Relaxed structures: Ta4AuC2As

Films of Ta4AuC2As with (11-20) faces were cut to different thicknesses. Each has the bulk's composition, and bare surfaces. Indices refer to the conventional cell of the ordered crystal (P-6m2). The in-plane lattice was held at the bulk's, and all atoms relaxed.

The (11-20) surface of Ta4AuC2As (P-6m2), 4.8 Å film, relaxed in r2SCAN:
24
Lattice="12.6168 0 0 0 5.6417 0 0 0 16.2288" pbc="T T F"
As 6.308 1.133 6.096
Au 0 2.585 6.43
Ta 4.375 2.903 6.593
Ta 8.242 2.903 6.593
C 3.312 4.739 6.591
C 9.305 4.739 6.591
Ta 2.25 0.861 6.709
Ta 10.367 0.861 6.709
Ta 4.64 0.084 8.114
Ta 7.976 0.084 8.114
C 3.387 1.919 8.114
C 9.23 1.919 8.114
As 6.308 3.695 8.114
Ta 2.109 3.777 8.114
Ta 10.508 3.777 8.114
Au 0 5.36 8.114
Ta 2.25 0.861 9.52
Ta 10.367 0.861 9.52
Ta 4.375 2.903 9.636
Ta 8.242 2.903 9.636
C 3.312 4.739 9.638
C 9.305 4.739 9.638
Au 0 2.585 9.799
As 6.308 1.133 10.133

The (11-20) surface of Ta4AuC2As (P-6m2), 4.8 Å film, relaxed in PBEsol:
24
Lattice="12.6173 0 0 0 5.5921 0 0 0 16.2288" pbc="T T F"
As 6.309 1.106 6.142
Au 0 2.601 6.512
Ta 4.385 2.878 6.601
Ta 8.232 2.878 6.601
C 3.322 4.699 6.592
C 9.295 4.699 6.592
Ta 2.233 0.853 6.724
Ta 10.384 0.853 6.724
Ta 4.64 0.079 8.114
Ta 7.977 0.079 8.114
C 3.39 1.893 8.114
C 9.227 1.893 8.114
As 6.309 3.647 8.114
Ta 2.125 3.739 8.114
Ta 10.492 3.739 8.114
Au 0 5.309 8.114
Ta 2.233 0.853 9.505
Ta 10.384 0.853 9.505
Ta 4.385 2.878 9.628
Ta 8.232 2.878 9.628
C 3.322 4.699 9.637
C 9.295 4.699 9.637
Au 0 2.601 9.717
As 6.309 1.106 10.087

The (11-20) surface of Ta4AuC2As (P-6m2), 6.5 Å film, relaxed in r2SCAN:
32
Lattice="12.6168 0 0 0 5.6417 0 0 0 17.8433" pbc="T T F"
As 6.308 1.108 5.968
Ta 4.401 2.888 6.566
Ta 8.216 2.888 6.566
C 3.31 4.684 6.569
C 9.307 4.684 6.569
Ta 2.359 0.886 6.65
Ta 10.258 0.886 6.65
Au 0 2.437 7.192
Au 0 5.357 7.675
As 6.308 3.778 8.026
Ta 4.605 0.08 8.06
Ta 8.011 0.08 8.06
C 3.426 1.983 8.165
C 9.19 1.983 8.165
Ta 2.224 3.826 8.211
Ta 10.392 3.826 8.211
Ta 2.224 1.005 9.632
Ta 10.392 1.005 9.632
C 3.426 4.804 9.678
C 9.19 4.804 9.678
As 6.308 0.957 9.818
Ta 4.605 2.901 9.783
Ta 8.011 2.901 9.783
Au 0 2.536 10.168
Au 0 5.257 10.651
Ta 2.359 3.707 11.193
Ta 10.258 3.707 11.193
Ta 4.401 0.067 11.277
Ta 8.216 0.067 11.277
C 3.31 1.863 11.274
C 9.307 1.863 11.274
As 6.308 3.929 11.875

The (11-20) surface of Ta4AuC2As (P-6m2), 6.5 Å film, relaxed in PBEsol:
32
Lattice="12.6173 0 0 0 5.5921 0 0 0 17.8433" pbc="T T F"
As 6.309 1.077 6.04
Ta 4.407 2.866 6.587
Ta 8.211 2.866 6.587
C 3.313 4.657 6.58
C 9.304 4.657 6.58
Ta 2.335 0.882 6.666
Ta 10.283 0.882 6.666
Au 0 2.436 7.227
Au 0 5.331 7.684
As 6.309 3.733 8.029
Ta 4.602 0.07 8.078
Ta 8.015 0.07 8.078
C 3.414 1.951 8.164
C 9.203 1.951 8.164
Ta 2.222 3.79 8.212
Ta 10.395 3.79 8.212
Ta 2.222 0.994 9.631
Ta 10.395 0.994 9.631
C 3.414 4.747 9.679
C 9.203 4.747 9.679
As 6.309 0.936 9.814
Ta 4.602 2.866 9.765
Ta 8.015 2.866 9.765
Au 0 2.534 10.159
Au 0 5.232 10.616
Ta 2.335 3.678 11.178
Ta 10.283 3.678 11.178
Ta 4.407 0.07 11.256
Ta 8.211 0.07 11.256
C 3.313 1.861 11.263
C 9.304 1.861 11.263
As 6.309 3.874 11.804

The (11-20) surface of Ta4AuC2As (P-6m2), 8.1 Å film, relaxed in r2SCAN:
40
Lattice="12.6168 0 0 0 5.6417 0 0 0 19.4577" pbc="T T F"
As 6.308 1.121 6.043
Au 0 2.686 6.441
Ta 4.296 2.875 6.561
Ta 8.321 2.875 6.561
C 3.193 4.707 6.572
C 9.423 4.707 6.572
Ta 2.14 0.853 6.731
Ta 10.476 0.853 6.731
As 6.308 3.75 7.934
Ta 4.552 0.066 7.986
Ta 8.065 0.066 7.986
C 3.34 1.924 8.14
C 9.277 1.924 8.14
Ta 2.161 3.774 8.214
Ta 10.456 3.774 8.214
Au 0 5.453 8.237
As 6.308 0.939 9.729
Ta 2.304 0.958 9.729
Ta 10.312 0.958 9.729
Au 0 2.578 9.729
Ta 4.543 2.85 9.729
Ta 8.074 2.85 9.729
C 3.403 4.742 9.729
C 9.214 4.742 9.729
Ta 2.161 3.774 11.244
Ta 10.456 3.774 11.244
Au 0 5.453 11.22
C 3.34 1.924 11.318
C 9.277 1.924 11.318
Ta 4.552 0.066 11.471
Ta 8.065 0.066 11.471
As 6.308 3.75 11.524
Ta 2.14 0.853 12.727
Ta 10.476 0.853 12.727
Ta 4.296 2.875 12.897
Ta 8.321 2.875 12.897
C 3.193 4.707 12.886
C 9.423 4.707 12.886
Au 0 2.686 13.016
As 6.308 1.121 13.415

The (11-20) surface of Ta4AuC2As (P-6m2), 8.1 Å film, relaxed in PBEsol:
40
Lattice="12.6173 0 0 0 5.5921 0 0 0 19.4577" pbc="T T F"
As 6.309 1.12 6.12
Au 0 2.729 6.541
Ta 4.306 2.857 6.584
Ta 8.312 2.857 6.584
C 3.195 4.673 6.582
C 9.422 4.673 6.582
Ta 2.114 0.843 6.76
Ta 10.503 0.843 6.76
Ta 4.544 0.053 8.015
Ta 8.074 0.053 8.015
As 6.309 3.705 7.957
C 3.338 1.893 8.142
C 9.279 1.893 8.142
Ta 2.163 3.732 8.219
Ta 10.454 3.732 8.219
Au 0 5.414 8.254
Ta 2.288 0.941 9.729
As 6.309 0.915 9.729
Ta 10.329 0.941 9.729
Au 0 2.581 9.729
Ta 4.534 2.81 9.729
Ta 8.084 2.81 9.729
C 3.397 4.694 9.729
C 9.22 4.694 9.729
Ta 2.163 3.732 11.239
Ta 10.454 3.732 11.239
Au 0 5.414 11.203
C 3.338 1.893 11.315
C 9.279 1.893 11.315
Ta 4.544 0.053 11.442
Ta 8.074 0.053 11.442
As 6.309 3.705 11.501
Ta 2.114 0.843 12.698
Ta 10.503 0.843 12.698
Au 0 2.729 12.917
Ta 4.306 2.857 12.874
Ta 8.312 2.857 12.874
C 3.195 4.673 12.876
C 9.422 4.673 12.876
As 6.309 1.12 13.338
